Relaxed structures: CrTaO4

In CrTaO4, the spins of the Cr atoms were started parallel, alternating in sign from one plane of Cr to the next, or absent. Indices refer to the conventional cell of the ordered crystal (Pmn21). The atoms, the lattice and the sizes of the moments relaxed in each state.

CrTaO4 (Pmn21), spins ferromagnetic, relaxed in PBEsol:
{"group": "Pmn2_1", "cell": {"a": 3.032, "b": 9.926, "c": 4.704}, "sites": [["Cr", "2a", 0, 0.9055, 0.4792], ["O", "2a", 0, 0.036, 0.1964], ["O", "2a", 0, 0.208, 0.8011], ["O", "2a", 0, 0.5349, 0.2949], ["O", "2a", 0, 0.6994, 0.7222], ["Ta", "2a", 0, 0.3691, 0.0063]]}

CrTaO4 (started in Pmn21), spins alternating (001) planes, relaxed in PBEsol:
{"group": "Pm", "cell": {"a": 4.694, "b": 3.038, "c": 9.755, "beta": 90.01}, "sites": [["Cr", "1a", 0.5311, 0, 0.9029], ["Cr", "1b", 0.0312, 0.5, 0.0971], ["O", "1a", 0.2116, 0, 0.2129], ["O", "1a", 0.2721, 0, 0.7115], ["O", "1a", 0.6739, 0, 0.5291], ["O", "1a", 0.8334, 0, 0.0266], ["O", "1b", 0.1738, 0.5, 0.4709], ["O", "1b", 0.3333, 0.5, 0.9734], ["O", "1b", 0.7116, 0.5, 0.7872], ["O", "1b", 0.772, 0.5, 0.2884], ["Ta", "1a", 0.978, 0, 0.3666], ["Ta", "1b", 0.4781, 0.5, 0.6334]]}

CrTaO4 (Pmn21), no spin, relaxed in PBEsol:
{"group": "Pmn2_1", "cell": {"a": 2.969, "b": 9.502, "c": 4.724}, "sites": [["Cr", "2a", 0, 0.9022, 0.4478], ["O", "2a", 0, 0.021, 0.153], ["O", "2a", 0, 0.2151, 0.7714], ["O", "2a", 0, 0.5257, 0.3488], ["O", "2a", 0, 0.7245, 0.7405], ["Ta", "2a", 0, 0.3625, 0.0385]]}
